Relaxed structures: Sc2Ge2O5

In Sc2Ge2O5, every Sc atom was replaced by Y or Lu. Each began in the structure of Sc2Ge2O5, and the atoms and the lattice relaxed within its symmetry.

Y2Ge2O5 (P-3m1), unstable to distortion according to a learned potential, relaxed in rVV10:
{"group": "P-3m1", "cell": {"a": 3.499, "c": 12.791}, "sites": [["Ge", "2d", "1/3", "2/3", 0.8941], ["O", "1a", 0, 0, 0], ["O", "2d", "1/3", "2/3", 0.2152], ["O", "2d", "1/3", "2/3", 0.6079], ["Y", "2c", 0, 0, 0.3322]]}

Y2Ge2O5 (P-3m1), held on the lattice of Sc2Ge2O5, relaxed in rVV10:
{"group": "P-3m1", "cell": {"a": 3.283, "c": 12.852}, "sites": [["Ge", "2d", "1/3", "2/3", 0.8904], ["O", "1a", 0, 0, 0], ["O", "2d", "1/3", "2/3", 0.222], ["O", "2d", "1/3", "2/3", 0.5898], ["Y", "2c", 0, 0, 0.3406]]}
